Relaxed structures: TlCrF6

In TlCrF6, every Cr atom was replaced by Sc, V, Mn or In. Each began in the structure of TlCrF6, and the atoms and the lattice relaxed within its symmetry.

TlCrF6 (R-3), spin-polarized, relaxed in PBEsol:
{"group": "R-3", "cell": {"a": 5.147, "c": 14.188}, "sites": [["Cr", "3b", 0, 0, 0.5], ["F", "18f", 0.0039, 0.3015, 0.5772], ["Tl", "3a", 0, 0, 0]]}

TlCrF6 (R-3), spin-polarized, relaxed in r2SCAN:
{"group": "R-3", "cell": {"a": 5.097, "c": 14.243}, "sites": [["Cr", "3b", 0, 0, 0.5], ["F", "18f", 0.0021, 0.6969, 0.5779], ["Tl", "3a", 0, 0, 0]]}

TlCrF6 (R-3), spin-polarized, relaxed in HISS:
{"group": "R-3", "cell": {"a": 5.349, "c": 14.035}, "sites": [["Cr", "3b", 0, 0, 0.5], ["F", "18f", 0.0228, 0.621, 0.2451], ["Tl", "3a", 0, 0, 0]]}

TlCrF6 (R-3), spin-polarized, relaxed in HSE06:
{"group": "R-3", "cell": {"a": 5.318, "c": 14.096}, "sites": [["Cr", "3b", 0, 0, 0.5], ["F", "18f", 0.0244, 0.3933, 0.2449], ["Tl", "3a", 0, 0, 0]]}

TlScF6 (R-3), relaxed in PBEsol:
{"group": "R-3", "cell": {"a": 5.594, "c": 14.482}, "sites": [["F", "18f", 0.0133, 0.6036, 0.2468], ["Sc", "3b", 0, 0, 0.5], ["Tl", "3a", 0, 0, 0]]}

TlScF6 (R-3), relaxed in r2SCAN:
{"group": "R-3", "cell": {"a": 5.37, "c": 14.716}, "sites": [["F", "18f", 0.0131, 0.3793, 0.2467], ["Sc", "3b", 0, 0, 0.5], ["Tl", "3a", 0, 0, 0]]}

TlScF6 (R-3), relaxed in HISS:
{"group": "R-3", "cell": {"a": 5.837, "c": 14.387}, "sites": [["F", "18f", 0.0103, 0.5381, 0.2474], ["Sc", "3b", 0, 0, 0.5], ["Tl", "3a", 0, 0, 0]]}

TlScF6 (R-3), relaxed in HSE06:
{"group": "R-3", "cell": {"a": 5.78, "c": 14.444}, "sites": [["F", "18f", 0.0114, 0.5642, 0.2472], ["Sc", "3b", 0, 0, 0.5], ["Tl", "3a", 0, 0, 0]]}

TlVF6 (R-3), relaxed in r2SCAN:
{"group": "R-3", "cell": {"a": 5.414, "c": 15.018}, "sites": [["F", "18f", 0.0274, 0.5573, 0.098], ["Tl", "3a", 0, 0, 0], ["V", "3b", 0, 0, 0.5]]}

TlMnF6 (R-3), spin-polarized, unstable to distortion according to a learned potential, relaxed in r2SCAN:
{"group": "R-3", "cell": {"a": 5.31, "c": 14.454}, "sites": [["F", "18f", 0.0138, 0.2888, 0.5737], ["Mn", "3b", 0, 0, 0.5], ["Tl", "3a", 0, 0, 0]]}

TlInF6 (R-3), relaxed in PBEsol:
{"group": "R-3", "cell": {"a": 5.396, "c": 14.88}, "sites": [["F", "18f", 0.008, 0.3655, 0.2481], ["In", "3b", 0, 0, 0.5], ["Tl", "3a", 0, 0, 0]]}

TlInF6 (R-3), relaxed in r2SCAN:
{"group": "R-3", "cell": {"a": 5.281, "c": 15.051}, "sites": [["F", "18f", 0.0081, 0.356, 0.248], ["In", "3b", 0, 0, 0.5], ["Tl", "3a", 0, 0, 0]]}

TlInF6 (R-3), relaxed in HISS:
{"group": "R-3", "cell": {"a": 5.697, "c": 14.595}, "sites": [["F", "18f", 0.0066, 0.5897, 0.2484], ["In", "3b", 0, 0, 0.5], ["Tl", "3a", 0, 0, 0]]}

TlInF6 (R-3), relaxed in HSE06:
{"group": "R-3", "cell": {"a": 5.643, "c": 14.701}, "sites": [["F", "18f", 0.007, 0.402, 0.2484], ["In", "3b", 0, 0, 0.5], ["Tl", "3a", 0, 0, 0]]}

TlVF6 (R-3), held on the lattice of TlCrF6, relaxed in PBEsol:
{"group": "R-3", "cell": {"a": 5.147, "c": 14.187}, "sites": [["F", "18f", 0.0095, 0.4787, 0.0943], ["Tl", "3a", 0, 0, 0], ["V", "3b", 0, 0, 0.5]]}

TlVF6 (R-3), held on the lattice of TlCrF6, relaxed in HISS:
{"group": "R-3", "cell": {"a": 5.349, "c": 14.037}, "sites": [["F", "18f", 0.0231, 0.5231, 0.0951], ["Tl", "3a", 0, 0, 0], ["V", "3b", 0, 0, 0.5]]}
